Relaxed structures: In2GaAl2P5

In In2GaAl2P5, one In atom in 8 (site 1 of 2) was replaced by Si, Zn or Ge. All runs used one cell of 40 atoms, in which the atoms and the lattice relaxed.

Si substituting for In (site 1 of 2) in In2GaAl2P5 (R3m), 1 in 8, relaxed in PBEsol:
{"group": "R3m", "cell": {"a": 7.933, "c": 48.243}, "sites": [["Al", "3a", 0, 0, 0.2037], ["Al", "3a", 0, 0, 0.598], ["Al", "9b", 0.0021, 0.5011, 0.6], ["Al", "9b", 0.1675, 0.3351, 0.5351], ["Ga", "3a", 0, 0, 0.4009], ["Ga", "9b", 0.1704, 0.3409, 0.7326], ["In", "3a", 0, 0, 0.7978], ["In", "9b", 0.0017, 0.5008, 0.801], ["In", "9b", 0.0025, 0.5013, 0.9985], ["P", "3a", 0, 0, 0.1549], ["P", "3a", 0, 0, 0.3524], ["P", "3a", 0, 0, 0.5491], ["P", "3a", 0, 0, 0.7445], ["P", "3a", 0, 0, 0.9516], ["P", "9b", 0.001, 0.5005, 0.7483], ["P", "9b", 0.0039, 0.502, 0.551], ["P", "9b", 0.1672, 0.3344, 0.2798], ["P", "9b", 0.1689, 0.3378, 0.4863], ["P", "9b", 0.1786, 0.3572, 0.6831], ["Si", "3a", 0, 0, 0.9995]]}

Zn substituting for In (site 1 of 2) in In2GaAl2P5 (R3m), 1 in 8, spin-polarized, relaxed in PBEsol:
{"group": "R3m", "cell": {"a": 7.896, "c": 48.786}, "sites": [["Al", "3a", 0, 0, 0.2025], ["Al", "3a", 0, 0, 0.5988], ["Al", "9b", 0.0057, 0.5028, 0.5995], ["Al", "9b", 0.1672, 0.3343, 0.5352], ["Ga", "3a", 0, 0, 0.3999], ["Ga", "9b", 0.1674, 0.3348, 0.732], ["In", "3a", 0, 0, 0.7991], ["In", "9b", 0.0006, 0.5003, 0.8], ["In", "9b", 0.1695, 0.3389, 0.3325], ["P", "3a", 0, 0, 0.1541], ["P", "3a", 0, 0, 0.3519], ["P", "3a", 0, 0, 0.55], ["P", "3a", 0, 0, 0.7471], ["P", "3a", 0, 0, 0.9498], ["P", "9b", 0.0002, 0.5001, 0.9471], ["P", "9b", 0.0008, 0.5004, 0.5507], ["P", "9b", 0.0008, 0.5004, 0.7482], ["P", "9b", 0.1674, 0.3347, 0.4869], ["P", "9b", 0.1769, 0.3538, 0.6842], ["Zn", "3a", 0, 0, 0.998]]}

Ge substituting for In (site 1 of 2) in In2GaAl2P5 (R3m), 1 in 8, relaxed in PBEsol:
{"group": "R3m", "cell": {"a": 7.944, "c": 48.443}, "sites": [["Al", "3a", 0, 0, 0.4019], ["Al", "3a", 0, 0, 0.7969], ["Al", "9b", 0.0012, 0.5006, 0.7984], ["Al", "9b", 0.1671, 0.3341, 0.734], ["Ga", "3a", 0, 0, 0.5991], ["Ga", "9b", 0.0053, 0.5027, 0.6002], ["Ge", "3a", 0, 0, 0.0003], ["In", "3a", 0, 0, 0.2013], ["In", "9b", 0.1673, 0.3346, 0.5326], ["In", "9b", 0.1681, 0.3361, 0.3349], ["P", "3a", 0, 0, 0.05], ["P", "3a", 0, 0, 0.2542], ["P", "3a", 0, 0, 0.4506], ["P", "3a", 0, 0, 0.6476], ["P", "3a", 0, 0, 0.8455], ["P", "9b", 0.0007, 0.5003, 0.0535], ["P", "9b", 0.0028, 0.5014, 0.8469], ["P", "9b", 0.0137, 0.5068, 0.6494], ["P", "9b", 0.167, 0.3341, 0.585], ["P", "9b", 0.1681, 0.3362, 0.7827]]}
